Relaxed structures: WPtSe4

In WPtSe4, every Pt atom was replaced by Zr or Mo. Each began in the structure of WPtSe4, and the atoms and the lattice relaxed within its symmetry.

WPtSe4 (P3m1), unstable to distortion according to a learned potential, relaxed in vdW-DF-C09 (SIESTA):
{"group": "P3m1", "cell": {"a": 3.515, "c": 11.716}, "sites": [["Pt", "1a", 0, 0, 0.1239], ["Se", "1a", 0, 0, 0.7632], ["Se", "1b", "1/3", "2/3", 0.4893], ["Se", "1b", "1/3", "2/3", 0.9992], ["Se", "1c", "2/3", "1/3", 0.2484], ["W", "1c", "2/3", "1/3", 0.6261]]}

WZrSe4 (P3m1), unstable to distortion according to a learned potential, relaxed in vdW-DF-C09 (SIESTA):
{"group": "P3m1", "cell": {"a": 3.529, "c": 12.306}, "sites": [["Se", "1a", 0, 0, 0.7543], ["Se", "1b", "1/3", "2/3", 0.4945], ["Se", "1b", "1/3", "2/3", 0.9874], ["Se", "1c", "2/3", "1/3", 0.2637], ["W", "1c", "2/3", "1/3", 0.6243], ["Zr", "1a", 0, 0, 0.1259]]}

WMoSe4 (P3m1), unstable to distortion according to a learned potential, relaxed in r2SCAN+rVV10 (our DFT code):
{"group": "P3m1", "cell": {"a": 3.299, "c": 12.954}, "sites": [["Mo", "1a", 0, 0, 0.1251], ["Se", "1a", 0, 0, 0.7551], ["Se", "1b", "1/3", "2/3", 0.4947], ["Se", "1b", "1/3", "2/3", 0.9948], ["Se", "1c", "2/3", "1/3", 0.2555], ["W", "1c", "2/3", "1/3", 0.6249]]}

WMoSe4 (P3m1), unstable to distortion according to a learned potential, relaxed in rVV10 (our DFT code):
{"group": "P3m1", "cell": {"a": 3.343, "c": 13.057}, "sites": [["Mo", "1a", 0, 0, 0.125], ["Se", "1a", 0, 0, 0.7572], ["Se", "1b", "1/3", "2/3", 0.4926], ["Se", "1b", "1/3", "2/3", 0.993], ["Se", "1c", "2/3", "1/3", 0.2572], ["W", "1c", "2/3", "1/3", 0.6249]]}

WMoSe4 (P3m1), unstable to distortion according to a learned potential, relaxed in vdW-DF-C09 (SIESTA):
{"group": "P3m1", "cell": {"a": 3.276, "c": 12.787}, "sites": [["Mo", "1a", 0, 0, 0.1248], ["Se", "1a", 0, 0, 0.7611], ["Se", "1b", "1/3", "2/3", 0.4893], ["Se", "1b", "1/3", "2/3", 0.9896], ["Se", "1c", "2/3", "1/3", 0.2602], ["W", "1c", "2/3", "1/3", 0.6251]]}

WZrSe4 (P3m1), held on the lattice of WPtSe4, relaxed in r2SCAN+rVV10 (our DFT code):
{"group": "P3m1", "cell": {"a": 3.543, "c": 11.991}, "sites": [["Se", "1a", 0, 0, 0.7538], ["Se", "1b", "1/3", "2/3", 0.496], ["Se", "1b", "1/3", "2/3", 0.9858], ["Se", "1c", "2/3", "1/3", 0.2639], ["W", "1c", "2/3", "1/3", 0.6251], ["Zr", "1a", 0, 0, 0.1253]]}

WZrSe4 (P3m1), held on the lattice of WPtSe4, relaxed in rVV10 (our DFT code):
{"group": "P3m1", "cell": {"a": 3.614, "c": 11.96}, "sites": [["Se", "1a", 0, 0, 0.756], ["Se", "1b", "1/3", "2/3", 0.4945], ["Se", "1b", "1/3", "2/3", 0.9843], ["Se", "1c", "2/3", "1/3", 0.2648], ["W", "1c", "2/3", "1/3", 0.6254], ["Zr", "1a", 0, 0, 0.125]]}

WZrSe4 (P3m1), held on the lattice of WPtSe4, relaxed in vdW-DF-C09 (SIESTA):
{"group": "P3m1", "cell": {"a": 3.515, "c": 11.719}, "sites": [["Se", "1a", 0, 0, 0.7601], ["Se", "1b", "1/3", "2/3", 0.4899], ["Se", "1b", "1/3", "2/3", 0.981], ["Se", "1c", "2/3", "1/3", 0.2686], ["W", "1c", "2/3", "1/3", 0.625], ["Zr", "1a", 0, 0, 0.1254]]}
